Relaxed structures: BaTiO3

In BaTiO3, a fraction x of the O atoms was replaced by S. Every composition used one cell of 10 atoms with 6 of these sites, and the atoms and the lattice relaxed.

BaTiO3 (Pm-3m), relaxed in BLYP (SIESTA):
{"group": "Pm-3m", "cell": {"a": 4.075}, "sites": [["Ba", "1b", 0.5, 0.5, 0.5], ["O", "3d", 0, 0, 0.5], ["Ti", "1a", 0, 0, 0]]}

BaTiSO2 (P4/mmm), relaxed in r2SCAN (our DFT code):
{"group": "P4/mmm", "cell": {"a": 4.101, "c": 4.803}, "sites": [["Ba", "1d", 0.5, 0.5, 0.5], ["O", "2f", 0, 0.5, 0], ["S", "1b", 0, 0, 0.5], ["Ti", "1a", 0, 0, 0]]}

BaTiSO2 (P4/mmm), relaxed in PBEsol (our DFT code):
{"group": "P4/mmm", "cell": {"a": 4.07, "c": 4.756}, "sites": [["Ba", "1d", 0.5, 0.5, 0.5], ["O", "2f", 0, 0.5, 0], ["S", "1b", 0, 0, 0.5], ["Ti", "1a", 0, 0, 0]]}

BaTiSO2 (P4/mmm), relaxed in BLYP (SIESTA):
{"group": "P4/mmm", "cell": {"a": 4.181, "c": 4.923}, "sites": [["Ba", "1d", 0.5, 0.5, 0.5], ["O", "2f", 0, 0.5, 0], ["S", "1b", 0, 0, 0.5], ["Ti", "1a", 0, 0, 0]]}

BaTiS2O (P4/mmm), relaxed in r2SCAN (our DFT code):
{"group": "P4/mmm", "cell": {"a": 4.999, "c": 3.853}, "sites": [["Ba", "1d", 0.5, 0.5, 0.5], ["O", "1b", 0, 0, 0.5], ["S", "2f", 0, 0.5, 0], ["Ti", "1a", 0, 0, 0]]}

BaTiS2O (P4/mmm), relaxed in PBEsol (our DFT code):
{"group": "P4/mmm", "cell": {"a": 4.931, "c": 3.833}, "sites": [["Ba", "1d", 0.5, 0.5, 0.5], ["O", "1b", 0, 0, 0.5], ["S", "2f", 0, 0.5, 0], ["Ti", "1a", 0, 0, 0]]}

BaTiS2O (P4/mmm), relaxed in BLYP (SIESTA):
{"group": "P4/mmm", "cell": {"a": 5.123, "c": 3.929}, "sites": [["Ba", "1d", 0.5, 0.5, 0.5], ["O", "1b", 0, 0, 0.5], ["S", "2f", 0, 0.5, 0], ["Ti", "1a", 0, 0, 0]]}

Ba2Ti2S5O (I4/mmm), unstable to distortion according to a learned potential, relaxed in PBEsol (our DFT code):
{"group": "I4/mmm", "cell": {"a": 6.848, "c": 8.525}, "sites": [["Ba", "4c", 0, 0.5, 0], ["O", "2b", 0, 0, 0.5], ["S", "2a", 0, 0, 0], ["S", "8f", 0.25, 0.25, 0.25], ["Ti", "4e", 0, 0, 0.276]]}

Ba2Ti2S5O (I4/mmm), unstable to distortion according to a learned potential, relaxed in BLYP (SIESTA):
{"group": "I4/mmm", "cell": {"a": 7.139, "c": 8.748}, "sites": [["Ba", "4c", 0, 0.5, 0], ["O", "2a", 0, 0, 0], ["S", "2b", 0, 0, 0.5], ["S", "8f", 0.25, 0.25, 0.25], ["Ti", "4e", 0, 0, 0.2239]]}

BaTiS3 (Pm-3m), relaxed in BLYP (SIESTA):
{"group": "Pm-3m", "cell": {"a": 4.934}, "sites": [["Ba", "1b", 0.5, 0.5, 0.5], ["S", "3d", 0, 0, 0.5], ["Ti", "1a", 0, 0, 0]]}
